Computed properties of Sc3HfRu8 (R3m)

This crystal was modelled from Sc3ZrIr8 (R3m; itself made from ScIr2 by substitution) by replacing Zr by Hf, then replacing Ir by Ru.

r2SCAN: meta-GGA DFT (our DFT code), gave the structure
LDA: plane-wave DFT (our DFT code), relaxed for itself
PET-OMat-S: machine-learned potential, relaxed for itself
PBE+rVV10L: plane-wave DFT (VASP), at the r2SCAN geometry

Computing times, on virtual CPUs of a shared Intel Xeon (Granite Rapids) server
Method | k-points | One run
r2SCAN (our DFT code) | 7×7×7 | 4.3 min on 2 CPUs
r2SCAN (VASP) | 7×7×7 | not given
LDA (our DFT code) | 7×7×7 | 2 min on 2 CPUs
PBE+rVV10L (VASP) | 7×7×7 | not given
r2SCAN+SOC (our DFT code) | 7×7×7 | 12 min on 4 CPUs
PET-OMat-S | n/a | under 1 s on 1 CPU
One run is the wall time to compute the 12-atom cell from scratch, at fixed geometry with those k-points, plus any analysis of its bands, orbitals and charges, which differs between methods.

The density of states is a broadened average over interpolated bands, and can be 20% or more from the value at the Fermi level itself.

Property | Method and value
Formation energy (eV/atom) | r2SCAN gives −0.381, LDA gives −0.333, PET-OMat-S gives −0.339
Volume per atom (Å³) | r2SCAN gives 16.13, LDA gives 15.49, PET-OMat-S gives 16.38
Bulk modulus (GPa) | PET-OMat-S gives 200
Density of states within 0.4 eV of E_F (states/eV per atom) | r2SCAN gives 0.96, LDA gives 0.99, PBE+rVV10L gives 1.05

It has no band gap in r2SCAN, and the states at the Fermi level are mainly Ru d.

At 0 K, PET-OMat-S finds no imaginary vibration in a supercell of 48 atoms.

The crystal is trigonal (R3m). Its primitive cell in extended XYZ format, in Å:
12
Lattice="-5.1537 0 0 2.5768 -4.4632 0 2.5768 1.4877 8.4137" pbc="T T T"
Sc 0 -2.975 5.281
Sc 0 0 0.002
Sc -2.577 -1.488 1.031
Hf -2.577 -1.488 4.205
Ru -1.285 -3.718 2.639
Ru 0 -1.491 2.639
Ru 1.285 -3.718 2.639
Ru 0 -2.975 0.525
Ru -1.291 -0.745 6.825
Ru 2.577 -2.972 6.825
Ru 1.291 -0.745 6.825
Ru 0 0 4.735